Relaxed structures: Ru2PtCuAl2

In Ru2PtCuAl2, every Cu atom was replaced by Co or Ag. Each began in the structure of Ru2PtCuAl2, and the atoms and the lattice relaxed within its symmetry.

Ru2PtAgAl2 (P4mm), held on the lattice of Ru2PtCuAl2, spin-polarized, relaxed in PBE (VASP):
{"group": "P4mm", "cell": {"a": 2.954, "c": 9.483}, "sites": [["Ag", "1b", 0.5, 0.5, 0.8123], ["Al", "1a", 0, 0, 0.3506], ["Al", "1a", 0, 0, 0.6432], ["Pt", "1b", 0.5, 0.5, 0.1896], ["Ru", "1a", 0, 0, 0.0044], ["Ru", "1b", 0.5, 0.5, 0.4999]]}
